Relaxed structures: GaAlPAs

A uniaxial stress strained GaAlPAs along [0001]. Positive strain is tensile. Indices refer to the conventional cell of the ordered crystal (R3m). The atoms and the rest of the lattice relaxed, so that the only stress is the imposed one.

GaAlPAs (R3m), relaxed in LDA (VASP):
{"group": "R3m", "cell": {"a": 3.904, "c": 19.143}, "sites": [["Al", "3a", 0, 0, 0.4952], ["As", "3a", 0, 0, 0.873], ["Ga", "3a", 0, 0, 0.9999], ["P", "3a", 0, 0, 0.3722]]}

GaAlPAs (R3m), relaxed in rSCAN (GPAW):
{"group": "R3m", "cell": {"a": 3.945, "c": 19.307}, "sites": [["Al", "3a", 0, 0, 0.4954], ["As", "3a", 0, 0, 0.8724], ["Ga", "3a", 0, 0, 0.9996], ["P", "3a", 0, 0, 0.3729]]}

GaAlPAs (R3m), relaxed in SCAN0 (VASP):
{"group": "R3m", "cell": {"a": 3.911, "c": 19.201}, "sites": [["Al", "3a", 0, 0, 0.4954], ["As", "3a", 0, 0, 0.8727], ["Ga", "3a", 0, 0, 0.9995], ["P", "3a", 0, 0, 0.3727]]}

GaAlPAs (R3m), relaxed in HSE06 (VASP):
{"group": "R3m", "cell": {"a": 3.938, "c": 19.298}, "sites": [["Al", "3a", 0, 0, 0.4953], ["As", "3a", 0, 0, 0.8726], ["Ga", "3a", 0, 0, 0.9999], ["P", "3a", 0, 0, 0.3726]]}

GaAlPAs (R3m), -1% uniaxial strain along [0001], relaxed in r2SCAN (VASP):
{"group": "R3m", "cell": {"a": 3.943, "c": 19.085}, "sites": [["Al", "3a", 0, 0, 0.5044], ["As", "3a", 0, 0, 0.1278], ["Ga", "3a", 0, 0, 0.9999], ["P", "3a", 0, 0, 0.6277]]}

GaAlPAs (R3m), -1% uniaxial strain along [0001], relaxed in PBEsol (Quantum ESPRESSO):
{"group": "R3m", "cell": {"a": 3.94, "c": 19.078}, "sites": [["Al", "3a", 0, 0, 0.4954], ["As", "3a", 0, 0, 0.8725], ["Ga", "3a", 0, 0, 0.0003], ["P", "3a", 0, 0, 0.3721]]}

GaAlPAs (R3m), -1% uniaxial strain along [0001], relaxed in LDA (VASP):
{"group": "R3m", "cell": {"a": 3.913, "c": 18.951}, "sites": [["Al", "3a", 0, 0, 0.5045], ["As", "3a", 0, 0, 0.1273], ["Ga", "3a", 0, 0, 0.9998], ["P", "3a", 0, 0, 0.6281]]}

GaAlPAs (R3m), -1% uniaxial strain along [0001], relaxed in rSCAN (GPAW):
{"group": "R3m", "cell": {"a": 3.953, "c": 19.115}, "sites": [["Al", "3a", 0, 0, 0.4957], ["As", "3a", 0, 0, 0.872], ["Ga", "3a", 0, 0, 0.9999], ["P", "3a", 0, 0, 0.3726]]}

GaAlPAs (R3m), -1% uniaxial strain along [0001], relaxed in SCAN0 (VASP):
{"group": "R3m", "cell": {"a": 3.919, "c": 19.01}, "sites": [["Al", "3a", 0, 0, 0.5043], ["As", "3a", 0, 0, 0.1276], ["Ga", "3a", 0, 0, 0.0001], ["P", "3a", 0, 0, 0.6276]]}

GaAlPAs (R3m), -1% uniaxial strain along [0001], relaxed in HSE06 (VASP):
{"group": "R3m", "cell": {"a": 3.946, "c": 19.105}, "sites": [["Al", "3a", 0, 0, 0.5044], ["As", "3a", 0, 0, 0.1277], ["Ga", "3a", 0, 0, 0.9999], ["P", "3a", 0, 0, 0.6277]]}

GaAlPAs (R3m), -2% uniaxial strain along [0001], relaxed in r2SCAN (VASP):
{"group": "R3m", "cell": {"a": 3.951, "c": 18.892}, "sites": [["Al", "3a", 0, 0, 0.504], ["As", "3a", 0, 0, 0.1281], ["Ga", "3a", 0, 0, 0.9996], ["P", "3a", 0, 0, 0.6279]]}

GaAlPAs (R3m), -2% uniaxial strain along [0001], relaxed in PBEsol (Quantum ESPRESSO):
{"group": "R3m", "cell": {"a": 3.948, "c": 18.885}, "sites": [["Al", "3a", 0, 0, 0.4958], ["As", "3a", 0, 0, 0.8721], ["Ga", "3a", 0, 0, 0.0006], ["P", "3a", 0, 0, 0.3718]]}

GaAlPAs (R3m), -2% uniaxial strain along [0001], relaxed in LDA (VASP):
{"group": "R3m", "cell": {"a": 3.921, "c": 18.76}, "sites": [["Al", "3a", 0, 0, 0.4959], ["As", "3a", 0, 0, 0.8723], ["Ga", "3a", 0, 0, 0.0005], ["P", "3a", 0, 0, 0.3716]]}

GaAlPAs (R3m), -2% uniaxial strain along [0001], relaxed in rSCAN (GPAW):
{"group": "R3m", "cell": {"a": 3.961, "c": 18.921}, "sites": [["Al", "3a", 0, 0, 0.504], ["As", "3a", 0, 0, 0.1283], ["Ga", "3a", 0, 0, 0.9998], ["P", "3a", 0, 0, 0.6277]]}

GaAlPAs (R3m), -2% uniaxial strain along [0001], relaxed in SCAN0 (VASP):
{"group": "R3m", "cell": {"a": 3.928, "c": 18.818}, "sites": [["Al", "3a", 0, 0, 0.4959], ["As", "3a", 0, 0, 0.872], ["Ga", "3a", 0, 0, 0.0004], ["P", "3a", 0, 0, 0.372]]}

GaAlPAs (R3m), -2% uniaxial strain along [0001], relaxed in HSE06 (VASP):
{"group": "R3m", "cell": {"a": 3.951, "c": 18.912}, "sites": [["Al", "3a", 0, 0, 0.4959], ["As", "3a", 0, 0, 0.8719], ["Ga", "3a", 0, 0, 0.0004], ["P", "3a", 0, 0, 0.3721]]}

GaAlPAs (R3m), -3% uniaxial strain along [0001], relaxed in r2SCAN (VASP):
{"group": "R3m", "cell": {"a": 3.96, "c": 18.699}, "sites": [["Al", "3a", 0, 0, 0.5037], ["As", "3a", 0, 0, 0.1285], ["Ga", "3a", 0, 0, 0.9993], ["P", "3a", 0, 0, 0.6282]]}

GaAlPAs (R3m), -3% uniaxial strain along [0001], relaxed in PBEsol (Quantum ESPRESSO):
{"group": "R3m", "cell": {"a": 3.957, "c": 18.693}, "sites": [["Al", "3a", 0, 0, 0.4961], ["As", "3a", 0, 0, 0.8717], ["Ga", "3a", 0, 0, 0.001], ["P", "3a", 0, 0, 0.3715]]}

GaAlPAs (R3m), -3% uniaxial strain along [0001], relaxed in LDA (VASP):
{"group": "R3m", "cell": {"a": 3.93, "c": 18.568}, "sites": [["Al", "3a", 0, 0, 0.4962], ["As", "3a", 0, 0, 0.8719], ["Ga", "3a", 0, 0, 0.0009], ["P", "3a", 0, 0, 0.3713]]}

GaAlPAs (R3m), -3% uniaxial strain along [0001], relaxed in rSCAN (GPAW):
{"group": "R3m", "cell": {"a": 3.97, "c": 18.728}, "sites": [["Al", "3a", 0, 0, 0.4964], ["As", "3a", 0, 0, 0.8713], ["Ga", "3a", 0, 0, 0.0006], ["P", "3a", 0, 0, 0.372]]}

GaAlPAs (R3m), -3% uniaxial strain along [0001], relaxed in SCAN0 (VASP):
{"group": "R3m", "cell": {"a": 3.935, "c": 18.626}, "sites": [["Al", "3a", 0, 0, 0.4963], ["As", "3a", 0, 0, 0.8717], ["Ga", "3a", 0, 0, 0.0007], ["P", "3a", 0, 0, 0.3717]]}

GaAlPAs (R3m), -3% uniaxial strain along [0001], relaxed in HSE06 (VASP):
{"group": "R3m", "cell": {"a": 3.959, "c": 18.719}, "sites": [["Al", "3a", 0, 0, 0.5038], ["As", "3a", 0, 0, 0.1284], ["Ga", "3a", 0, 0, 0.9992], ["P", "3a", 0, 0, 0.6283]]}

GaAlPAs (R3m), -3% uniaxial strain along [0001], other dimensions held, relaxed in r2SCAN (VASP):
{"group": "R3m", "cell": {"a": 3.936, "c": 18.699}, "sites": [["Al", "3a", 0, 0, 0.4962], ["As", "3a", 0, 0, 0.8717], ["Ga", "3a", 0, 0, 0.0006], ["P", "3a", 0, 0, 0.3718]]}

GaAlPAs (R3m), -3% uniaxial strain along [0001], other dimensions held, relaxed in PBEsol (Quantum ESPRESSO):
{"group": "R3m", "cell": {"a": 3.931, "c": 18.693}, "sites": [["Al", "3a", 0, 0, 0.4959], ["As", "3a", 0, 0, 0.8719], ["Ga", "3a", 0, 0, 0.0009], ["P", "3a", 0, 0, 0.3716]]}

GaAlPAs (R3m), -3% uniaxial strain along [0001], other dimensions held, relaxed in LDA (VASP):
{"group": "R3m", "cell": {"a": 3.904, "c": 18.568}, "sites": [["Al", "3a", 0, 0, 0.496], ["As", "3a", 0, 0, 0.8721], ["Ga", "3a", 0, 0, 0.0008], ["P", "3a", 0, 0, 0.3714]]}

GaAlPAs (R3m), -3% uniaxial strain along [0001], other dimensions held, relaxed in rSCAN (GPAW):
{"group": "R3m", "cell": {"a": 3.945, "c": 18.728}, "sites": [["Al", "3a", 0, 0, 0.5038], ["As", "3a", 0, 0, 0.1285], ["Ga", "3a", 0, 0, 0.9995], ["P", "3a", 0, 0, 0.6279]]}

GaAlPAs (R3m), -3% uniaxial strain along [0001], other dimensions held, relaxed in SCAN0 (VASP):
{"group": "R3m", "cell": {"a": 3.911, "c": 18.626}, "sites": [["Al", "3a", 0, 0, 0.4961], ["As", "3a", 0, 0, 0.8719], ["Ga", "3a", 0, 0, 0.0005], ["P", "3a", 0, 0, 0.3718]]}

GaAlPAs (R3m), -3% uniaxial strain along [0001], other dimensions held, relaxed in HSE06 (VASP):
{"group": "R3m", "cell": {"a": 3.938, "c": 18.719}, "sites": [["Al", "3a", 0, 0, 0.4961], ["As", "3a", 0, 0, 0.8717], ["Ga", "3a", 0, 0, 0.0007], ["P", "3a", 0, 0, 0.3718]]}
